Relaxed structures: Sn2GeSi

One point defect at a time was put into Sn2GeSi: Sn-on-Si antisite; Si-on-Ge antisite; Sn-on-Ge antisite. The perfect cell has 28 atoms. Its lattice was held, and the atoms relaxed.

Sn2GeSi (R3m), relaxed in PBE (Quantum ESPRESSO):
{"group": "R3m", "cell": {"a": 4.344, "c": 21.277}, "sites": [["Ge", "3a", 0, 0, 0.7502], ["Si", "3a", 0, 0, 0.2501], ["Sn", "3a", 0, 0, 0.3735], ["Sn", "3a", 0, 0, 0.8763]]}

A neutral Sn-on-Si antisite in Sn2GeSi (R3m), 28-atom cell, relaxed in PBE (Quantum ESPRESSO):
{"group": "R3", "cell": {"a": 11.494, "c": 21.277}, "sites": [["Ge", "3a", 0, 0, 0.393], ["Ge", "9b", 0.0494, 0.8083, 0.0607], ["Ge", "9b", 0.1409, 0.4256, 0.3915], ["Si", "9b", 0.0438, 0.8095, 0.5605], ["Si", "9b", 0.1436, 0.432, 0.8919], ["Sn", "3a", 0, 0, 0.2665], ["Sn", "3a", 0, 0, 0.7612], ["Sn", "3a", 0, 0, 0.8929], ["Sn", "9b", 0.0481, 0.8107, 0.4373], ["Sn", "9b", 0.0517, 0.7981, 0.9355], ["Sn", "9b", 0.1395, 0.4282, 0.2662], ["Sn", "9b", 0.1439, 0.4283, 0.7686]]}

A neutral Si-on-Ge antisite in Sn2GeSi (R3m), 28-atom cell, relaxed in PBE (Quantum ESPRESSO):
{"group": "R3", "cell": {"a": 11.494, "c": 21.277}, "sites": [["Ge", "9b", 0.0484, 0.8094, 0.9163], ["Ge", "9b", 0.1427, 0.4278, 0.25], ["Si", "3a", 0, 0, 0.2499], ["Si", "3a", 0, 0, 0.7499], ["Si", "9b", 0.0473, 0.8098, 0.4163], ["Si", "9b", 0.1433, 0.4292, 0.7503], ["Sn", "3a", 0, 0, 0.1257], ["Sn", "3a", 0, 0, 0.6265], ["Sn", "9b", 0.0466, 0.8122, 0.2926], ["Sn", "9b", 0.0475, 0.8092, 0.7901], ["Sn", "9b", 0.1426, 0.4286, 0.1239], ["Sn", "9b", 0.1436, 0.4287, 0.6266]]}

A neutral Sn-on-Ge antisite in Sn2GeSi (R3m), 28-atom cell, relaxed in PBE (Quantum ESPRESSO):
{"group": "R3", "cell": {"a": 11.494, "c": 21.277}, "sites": [["Ge", "9b", 0.0447, 0.8097, 0.9172], ["Ge", "9b", 0.1435, 0.4314, 0.249], ["Si", "3a", 0, 0, 0.7503], ["Si", "9b", 0.049, 0.8085, 0.4176], ["Si", "9b", 0.1415, 0.4267, 0.7489], ["Sn", "3a", 0, 0, 0.1177], ["Sn", "3a", 0, 0, 0.2498], ["Sn", "3a", 0, 0, 0.6267], ["Sn", "9b", 0.0483, 0.8105, 0.7914], ["Sn", "9b", 0.0508, 0.8008, 0.295], ["Sn", "9b", 0.1402, 0.4282, 0.6261], ["Sn", "9b", 0.1437, 0.4284, 0.1231]]}
